Relaxed structures: ScGe2InTe5

Biaxial strain was applied to ScGe2InTe5 in the (0001) plane. Positive strain is tensile. The atoms and the rest of the lattice relaxed, so that the only stress is the imposed one.

ScGe2InTe5 (P3m1), -0.5% biaxial strain in the (0001) plane, relaxed in rVV10:
{"group": "P3m1", "cell": {"a": 4.257, "c": 17.281}, "sites": [["Ge", "1b", "1/3", "2/3", 0.1017], ["Ge", "1c", "2/3", "1/3", 0.8944], ["In", "1a", 0, 0, 0.6725], ["Sc", "1a", 0, 0, 0.3192], ["Te", "1a", 0, 0, 0.0057], ["Te", "1b", "1/3", "2/3", 0.4082], ["Te", "1b", "1/3", "2/3", 0.7994], ["Te", "1c", "2/3", "1/3", 0.2142], ["Te", "1c", "2/3", "1/3", 0.5848]]}

ScGe2InTe5 (P3m1), +0.5% biaxial strain in the (0001) plane, relaxed in rVV10:
{"group": "P3m1", "cell": {"a": 4.3, "c": 17.134}, "sites": [["Ge", "1b", "1/3", "2/3", 0.1015], ["Ge", "1c", "2/3", "1/3", 0.8948], ["In", "1a", 0, 0, 0.6725], ["Sc", "1a", 0, 0, 0.3193], ["Te", "1a", 0, 0, 0.0055], ["Te", "1b", "1/3", "2/3", 0.4076], ["Te", "1b", "1/3", "2/3", 0.7995], ["Te", "1c", "2/3", "1/3", 0.214], ["Te", "1c", "2/3", "1/3", 0.5853]]}

ScGe2InTe5 (P3m1), +1% biaxial strain in the (0001) plane, relaxed in rVV10:
{"group": "P3m1", "cell": {"a": 4.321, "c": 17.059}, "sites": [["Ge", "1b", "1/3", "2/3", 0.1014], ["Ge", "1c", "2/3", "1/3", 0.8949], ["In", "1a", 0, 0, 0.6723], ["Sc", "1a", 0, 0, 0.3195], ["Te", "1a", 0, 0, 0.0055], ["Te", "1b", "1/3", "2/3", 0.4075], ["Te", "1b", "1/3", "2/3", 0.7996], ["Te", "1c", "2/3", "1/3", 0.2141], ["Te", "1c", "2/3", "1/3", 0.5854]]}

ScGe2InTe5 (P3m1), +1% biaxial strain in the (0001) plane, other dimensions held, relaxed in rVV10:
{"group": "P3m1", "cell": {"a": 4.321, "c": 17.206}, "sites": [["Ge", "1b", "1/3", "2/3", 0.1012], ["Ge", "1c", "2/3", "1/3", 0.8952], ["In", "1a", 0, 0, 0.6733], ["Sc", "1a", 0, 0, 0.3186], ["Te", "1a", 0, 0, 0.0055], ["Te", "1b", "1/3", "2/3", 0.406], ["Te", "1b", "1/3", "2/3", 0.8002], ["Te", "1c", "2/3", "1/3", 0.2133], ["Te", "1c", "2/3", "1/3", 0.5868]]}
